Relaxed structures: Pb3CdS4

One point defect at a time was put into Pb3CdS4: S vacancy (next to 2 Cd and 3 Pb); Pb vacancy (1-fold site); Cd-on-Pb antisite (1-fold site). The perfect cell has 24 atoms. Its lattice was held, and the atoms relaxed.

A neutral S vacancy (next to 2 Cd and 3 Pb) in Pb3CdS4 (Imm2), 24-atom cell, relaxed in r2SCAN+rVV10 (our DFT code):
23
Lattice="0 8.3206 0 -5.9975 4.1603 5.9747 5.9975 -4.1603 5.9747" pbc="T T T"
Pb 0.178 8.024 1.488
Cd -0.15 4.054 1.941
S 0.019 0.064 4.095
S 3.979 0.064 4.095
Pb 1.999 6.352 4.055
Pb -2.021 2.04 4.388
Pb 1.999 2.17 4.38
S -3.998 4.229 4.445
S -0.039 4.172 4.523
S 4.037 4.172 4.523
Pb -2.005 6.265 4.52
Pb 1.999 4.359 7.24
Pb -2.177 3.864 7.462
S -3.998 6.857 7.548
S 3.903 -1.871 7.626
S 0.095 6.45 7.626
S -0.157 1.814 7.653
S 4.156 1.814 7.653
Cd 1.999 -0.006 7.826
Cd -1.849 8.214 7.915
S 1.999 4.12 9.926
Pb 0.022 6.201 10.363
Pb 0.006 2.105 10.494

A neutral S vacancy (next to 2 Cd and 3 Pb) in Pb3CdS4 (Imm2), 24-atom cell, relaxed in rVV10 (our DFT code):
23
Lattice="0 8.4676 0 -6.0896 4.2338 6.0433 6.0896 -4.2338 6.0433" pbc="T T T"
Pb 0.172 8.196 1.504
Cd -0.14 4.143 1.956
S -4.06 8.442 4.042
Pb 2.03 6.445 4.097
S 0.023 0.054 4.174
S 4.037 0.054 4.174
Pb -2.037 2.074 4.44
Pb 2.03 2.185 4.432
S -4.06 4.29 4.519
S -0.024 4.253 4.588
S 4.084 4.253 4.588
Pb -2.038 6.38 4.573
Pb 2.03 4.418 7.34
Pb -2.202 3.962 7.547
S -4.06 6.976 7.602
S 3.98 -1.906 7.682
S -0.162 1.848 7.708
S 4.222 1.848 7.708
S 0.08 6.562 7.682
Cd 2.03 -0.037 7.916
Cd -1.889 8.377 7.999
Pb 0.007 6.307 10.483
Pb 0.008 2.146 10.616

A neutral S vacancy (next to 2 Cd and 3 Pb) in Pb3CdS4 (Imm2), 24-atom cell, relaxed in LDA (CP2K):
23
Lattice="0 8.1585 0 -5.9167 4.0793 5.8071 5.9167 -4.0793 5.8071" pbc="T T T"
Pb 0.174 7.921 1.447
Cd -0.111 4.008 1.855
Pb 1.972 6.201 3.947
S -3.944 8.131 3.898
S 0.023 0.055 4.025
S 3.921 0.055 4.025
Pb -1.979 2.015 4.269
Pb 1.972 2.098 4.288
S -3.944 4.135 4.33
S -0.027 4.096 4.428
S 3.971 4.096 4.428
Pb -1.984 6.139 4.386
Pb 1.972 4.238 7.053
Pb -2.146 3.842 7.254
S -3.944 6.664 7.315
S 3.877 -1.861 7.38
S -0.144 1.797 7.404
S 4.089 1.797 7.404
S 0.067 6.297 7.38
Cd 1.972 -0.025 7.551
Cd -1.861 8.088 7.662
Pb 0.007 6.094 10.076
Pb 0.012 2.059 10.193
